Relaxed structures: Ba2ZnAl

Biaxial strain was applied to Ba2ZnAl in the (100) plane. Positive strain is tensile. Indices refer to the conventional cell of the ordered crystal (Imm2). The atoms and the rest of the lattice relaxed, so that the only stress is the imposed one.

Ba2ZnAl (Imm2), relaxed in PBEsol (our DFT code) (doubtful: the k-mesh, or the interpolation on it, may be too coarse):
{"group": "Imm2", "cell": {"a": 3.964, "b": 5.657, "c": 10.946}, "sites": [["Al", "2b", 0, 0.5, 0.2232], ["Ba", "2a", 0, 0, 0.9981], ["Ba", "2b", 0, 0.5, 0.8141], ["Zn", "2a", 0, 0, 0.5747]]}

Ba2ZnAl (Imm2), relaxed in N12 (VASP) (doubtful: the k-mesh, or the interpolation on it, may be too coarse):
{"group": "Imm2", "cell": {"a": 3.97, "b": 5.661, "c": 11.002}, "sites": [["Al", "2b", 0, 0.5, 0.2267], ["Ba", "2a", 0, 0, 0.9975], ["Ba", "2b", 0, 0.5, 0.8097], ["Zn", "2a", 0, 0, 0.5762]]}

Ba2ZnAl (Imm2), relaxed in HSE06 (our DFT code) (doubtful: the k-mesh, or the interpolation on it, may be too coarse):
{"group": "Imm2", "cell": {"a": 3.975, "b": 5.78, "c": 11.579}, "sites": [["Al", "2b", 0, 0.5, 0.226], ["Ba", "2a", 0, 0, 0.9974], ["Ba", "2b", 0, 0.5, 0.8121], ["Zn", "2a", 0, 0, 0.5746]]}

Ba2ZnAl (Imm2), relaxed in optB88-vdW (CP2K) (doubtful: the k-mesh, or the interpolation on it, may be too coarse):
{"group": "Imm2", "cell": {"a": 4.083, "b": 5.791, "c": 11.286}, "sites": [["Al", "2b", 0, 0.5, 0.2226], ["Ba", "2a", 0, 0, 0.0007], ["Ba", "2b", 0, 0.5, 0.8114], ["Zn", "2a", 0, 0, 0.5754]]}

Ba2ZnAl (Imm2), -0.75% biaxial strain in the (100) plane, relaxed in r2SCAN (our DFT code) (doubtful: the k-mesh, or the interpolation on it, may be too coarse):
{"group": "Imm2", "cell": {"a": 4.08, "b": 5.738, "c": 11.033}, "sites": [["Al", "2b", 0, 0.5, 0.2193], ["Ba", "2a", 0, 0, 0.9969], ["Ba", "2b", 0, 0.5, 0.8149], ["Zn", "2a", 0, 0, 0.5789]]}

Ba2ZnAl (Imm2), -0.75% biaxial strain in the (100) plane, relaxed in PBEsol (our DFT code) (doubtful: the k-mesh, or the interpolation on it, may be too coarse):
{"group": "Imm2", "cell": {"a": 3.98, "b": 5.615, "c": 10.864}, "sites": [["Al", "2b", 0, 0.5, 0.2232], ["Ba", "2a", 0, 0, 0.9982], ["Ba", "2b", 0, 0.5, 0.8139], ["Zn", "2a", 0, 0, 0.5749]]}

Ba2ZnAl (Imm2), -0.75% biaxial strain in the (100) plane, relaxed in N12 (VASP) (doubtful: the k-mesh, or the interpolation on it, may be too coarse):
{"group": "Imm2", "cell": {"a": 3.985, "b": 5.619, "c": 10.921}, "sites": [["Al", "2b", 0, 0.5, 0.2265], ["Ba", "2a", 0, 0, 0.9977], ["Ba", "2b", 0, 0.5, 0.8097], ["Zn", "2a", 0, 0, 0.5762]]}

Ba2ZnAl (Imm2), -0.75% biaxial strain in the (100) plane, relaxed in HSE06 (our DFT code) (doubtful: the k-mesh, or the interpolation on it, may be too coarse):
{"group": "Imm2", "cell": {"a": 3.987, "b": 5.738, "c": 11.49}, "sites": [["Al", "2b", 0, 0.5, 0.2261], ["Ba", "2a", 0, 0, 0.9973], ["Ba", "2b", 0, 0.5, 0.8122], ["Zn", "2a", 0, 0, 0.5745]]}

Ba2ZnAl (Imm2), -0.75% biaxial strain in the (100) plane, relaxed in optB88-vdW (CP2K) (doubtful: the k-mesh, or the interpolation on it, may be too coarse):
{"group": "Imm2", "cell": {"a": 4.096, "b": 5.746, "c": 11.203}, "sites": [["Al", "2b", 0, 0.5, 0.2226], ["Ba", "2a", 0, 0, 0.0012], ["Ba", "2b", 0, 0.5, 0.8115], ["Zn", "2a", 0, 0, 0.5749]]}

Ba2ZnAl (Imm2), -1.5% biaxial strain in the (100) plane, relaxed in r2SCAN (our DFT code) (doubtful: the k-mesh, or the interpolation on it, may be too coarse):
{"group": "Imm2", "cell": {"a": 4.097, "b": 5.695, "c": 10.949}, "sites": [["Al", "2b", 0, 0.5, 0.2193], ["Ba", "2a", 0, 0, 0.997], ["Ba", "2b", 0, 0.5, 0.8146], ["Zn", "2a", 0, 0, 0.5792]]}

Ba2ZnAl (Imm2), -1.5% biaxial strain in the (100) plane, relaxed in PBEsol (our DFT code) (doubtful: the k-mesh, or the interpolation on it, may be too coarse):
{"group": "Imm2", "cell": {"a": 3.997, "b": 5.572, "c": 10.782}, "sites": [["Al", "2b", 0, 0.5, 0.2232], ["Ba", "2a", 0, 0, 0.9982], ["Ba", "2b", 0, 0.5, 0.8136], ["Zn", "2a", 0, 0, 0.5751]]}

Ba2ZnAl (Imm2), -1.5% biaxial strain in the (100) plane, relaxed in N12 (VASP) (doubtful: the k-mesh, or the interpolation on it, may be too coarse):
{"group": "Imm2", "cell": {"a": 4.003, "b": 5.576, "c": 10.839}, "sites": [["Al", "2b", 0, 0.5, 0.2263], ["Ba", "2a", 0, 0, 0.9979], ["Ba", "2b", 0, 0.5, 0.8096], ["Zn", "2a", 0, 0, 0.5762]]}

Ba2ZnAl (Imm2), -1.5% biaxial strain in the (100) plane, relaxed in HSE06 (our DFT code) (doubtful: the k-mesh, or the interpolation on it, may be too coarse):
{"group": "Imm2", "cell": {"a": 4.001, "b": 5.694, "c": 11.403}, "sites": [["Al", "2b", 0, 0.5, 0.226], ["Ba", "2a", 0, 0, 0.9973], ["Ba", "2b", 0, 0.5, 0.8123], ["Zn", "2a", 0, 0, 0.5745]]}

Ba2ZnAl (Imm2), -1.5% biaxial strain in the (100) plane, relaxed in optB88-vdW (CP2K) (doubtful: the k-mesh, or the interpolation on it, may be too coarse):
{"group": "Imm2", "cell": {"a": 4.114, "b": 5.702, "c": 11.118}, "sites": [["Al", "2b", 0, 0.5, 0.2225], ["Ba", "2a", 0, 0, 0.0011], ["Ba", "2b", 0, 0.5, 0.8113], ["Zn", "2a", 0, 0, 0.5752]]}

Ba2ZnAl (Imm2), -2.25% biaxial strain in the (100) plane, relaxed in r2SCAN (our DFT code) (doubtful: the k-mesh, or the interpolation on it, may be too coarse):
{"group": "Imm2", "cell": {"a": 4.127, "b": 5.651, "c": 10.866}, "sites": [["Al", "2b", 0, 0.5, 0.2188], ["Ba", "2a", 0, 0, 0.997], ["Ba", "2b", 0, 0.5, 0.8142], ["Zn", "2a", 0, 0, 0.5801]]}

Ba2ZnAl (Imm2), -2.25% biaxial strain in the (100) plane, relaxed in PBEsol (our DFT code) (doubtful: the k-mesh, or the interpolation on it, may be too coarse):
{"group": "Imm2", "cell": {"a": 4.016, "b": 5.53, "c": 10.7}, "sites": [["Al", "2b", 0, 0.5, 0.2233], ["Ba", "2a", 0, 0, 0.9982], ["Ba", "2b", 0, 0.5, 0.8133], ["Zn", "2a", 0, 0, 0.5753]]}

Ba2ZnAl (Imm2), -2.25% biaxial strain in the (100) plane, relaxed in N12 (VASP) (doubtful: the k-mesh, or the interpolation on it, may be too coarse):
{"group": "Imm2", "cell": {"a": 4.022, "b": 5.534, "c": 10.756}, "sites": [["Al", "2b", 0, 0.5, 0.2262], ["Ba", "2a", 0, 0, 0.9981], ["Ba", "2b", 0, 0.5, 0.8095], ["Zn", "2a", 0, 0, 0.5763]]}

Ba2ZnAl (Imm2), -2.25% biaxial strain in the (100) plane, relaxed in HSE06 (our DFT code) (doubtful: the k-mesh, or the interpolation on it, may be too coarse):
{"group": "Imm2", "cell": {"a": 4.017, "b": 5.651, "c": 11.316}, "sites": [["Al", "2b", 0, 0.5, 0.226], ["Ba", "2a", 0, 0, 0.9972], ["Ba", "2b", 0, 0.5, 0.8122], ["Zn", "2a", 0, 0, 0.5746]]}

Ba2ZnAl (Imm2), -2.25% biaxial strain in the (100) plane, relaxed in optB88-vdW (CP2K) (doubtful: the k-mesh, or the interpolation on it, may be too coarse):
{"group": "Imm2", "cell": {"a": 4.136, "b": 5.659, "c": 11.034}, "sites": [["Al", "2b", 0, 0.5, 0.2223], ["Ba", "2a", 0, 0, 0.0012], ["Ba", "2b", 0, 0.5, 0.8109], ["Zn", "2a", 0, 0, 0.5757]]}

Ba2ZnAl (Imm2), -2.25% biaxial strain in the (100) plane, other dimensions held, relaxed in r2SCAN (our DFT code) (doubtful: the k-mesh, or the interpolation on it, may be too coarse):
{"group": "Imm2", "cell": {"a": 4.066, "b": 5.651, "c": 10.866}, "sites": [["Al", "2b", 0, 0.5, 0.2198], ["Ba", "2a", 0, 0, 0.997], ["Ba", "2b", 0, 0.5, 0.8146], ["Zn", "2a", 0, 0, 0.5787]]}

Ba2ZnAl (Imm2), -2.25% biaxial strain in the (100) plane, other dimensions held, relaxed in PBEsol (our DFT code) (doubtful: the k-mesh, or the interpolation on it, may be too coarse):
{"group": "Imm2", "cell": {"a": 3.964, "b": 5.53, "c": 10.7}, "sites": [["Al", "2b", 0, 0.5, 0.2238], ["Ba", "2a", 0, 0, 0.9982], ["Ba", "2b", 0, 0.5, 0.8135], ["Zn", "2a", 0, 0, 0.5745]]}

Ba2ZnAl (Imm2), -2.25% biaxial strain in the (100) plane, other dimensions held, relaxed in N12 (VASP) (doubtful: the k-mesh, or the interpolation on it, may be too coarse):
{"group": "Imm2", "cell": {"a": 3.969, "b": 5.534, "c": 10.756}, "sites": [["Al", "2b", 0, 0.5, 0.2266], ["Ba", "2a", 0, 0, 0.9981], ["Ba", "2b", 0, 0.5, 0.8098], ["Zn", "2a", 0, 0, 0.5756]]}

Ba2ZnAl (Imm2), -2.25% biaxial strain in the (100) plane, other dimensions held, relaxed in HSE06 (our DFT code) (doubtful: the k-mesh, or the interpolation on it, may be too coarse):
{"group": "Imm2", "cell": {"a": 3.975, "b": 5.651, "c": 11.316}, "sites": [["Al", "2b", 0, 0.5, 0.2261], ["Ba", "2a", 0, 0, 0.9974], ["Ba", "2b", 0, 0.5, 0.8126], ["Zn", "2a", 0, 0, 0.574]]}

Ba2ZnAl (Imm2), -2.25% biaxial strain in the (100) plane, other dimensions held, relaxed in optB88-vdW (CP2K) (doubtful: the k-mesh, or the interpolation on it, may be too coarse):
{"group": "Imm2", "cell": {"a": 4.083, "b": 5.659, "c": 11.034}, "sites": [["Al", "2b", 0, 0.5, 0.2229], ["Ba", "2a", 0, 0, 0.0011], ["Ba", "2b", 0, 0.5, 0.8113], ["Zn", "2a", 0, 0, 0.5748]]}
